Relaxed structures: Ba2ZrTiO6

In Ba2ZrTiO6, every Zr atom was replaced by Sn, Hf or Ta. Each began in the structure of Ba2ZrTiO6, and the atoms and the lattice relaxed within its symmetry.

Ba2TaTiO6 (Fm-3m), relaxed in PBE (VASP):
{"group": "Fm-3m", "cell": {"a": 8.155}, "sites": [["Ba", "8c", 0.25, 0.25, 0.25], ["O", "24e", 0, 0, 0.2493], ["Ta", "4a", 0, 0, 0], ["Ti", "4b", 0, 0, 0.5]]}
